Computed properties of SrAg2PbGe (Imm2)

This crystal was built from SrAg2GaGe (Imm2) by replacing Ga by Pb.

Structure relaxed by r2SCAN in our DFT code. Relaxed separately: the hybrid HSE06 (our DFT code), PBEsol (our DFT code) and the machine-learned potential PET-OMat-S.

Computing times, on virtual CPUs of a shared Intel Xeon server
Method | k-points | One run
r2SCAN (our DFT code) | 9×9×9 | 4.5 min on 2 CPUs
PBEsol (our DFT code) | 9×9×9 | 4 min on 1 CPU
r2SCAN+SOC (our DFT code) | 9×9×9 | 8.3 min on 2 CPUs
MS-B86bl (VASP) | 9×9×9 | not given
HSE06 (our DFT code) | 7×7×7 | 2 min on 6 CPUs
HISS (our DFT code) | 7×7×7 | 3 min on 6 CPUs
PET-OMat-S | n/a | under 1 s on 1 CPU
One run is the wall time to compute the 5-atom cell from scratch, at fixed geometry with those k-points, plus any analysis of its bands, orbitals and charges, which differs between methods.

HSE06 tends to make a metal's bands too wide and its moments too large, so a GGA is often nearer to measurement. The density of states is a broadened average over interpolated bands, and can be 20% or more from the value at the Fermi level itself.

The crystal is orthorhombic (Imm2). Its primitive cell in POSCAR format:
SrAg2PbGe
1.0
-4.3461 0 0
0 4.6018 0
2.1731 -2.3009 -6.102
Pb Ge Sr Ag
1 1 1 2
Direct
0.7459 0.2459 0.4919
0.3988 0.3988 0.7976
0.9943 0.9943 0.9887
0.6081 0.6081 0.2163
0.2711 0.7711 0.5422

Property | r2SCAN | HSE06 | PBEsol | PET-OMat-S
Formation energy (eV/atom) | −0.279 | −0.263 | −0.266 | −0.247
Volume per atom (Å³) | 24.41 | 24.68 | 23.61 | 25.34
Bulk modulus (GPa) | n/a | 51 | 58 | 45
Density of states at E_F (states/eV per atom) | 0.29 | 0.27 | 0.30 | n/a
Shear modulus (GPa) | n/a | 27 | 26 | 19
Debye temperature from elasticity (K) | n/a | 212 | 207 | 177
Highest phonon at Γ (cm⁻¹) | 200 | 200 | 208 | 184

It has no band gap in r2SCAN. It has none in HSE06 or HISS either.

At 0 K, r2SCAN finds no imaginary vibration at the zone centre.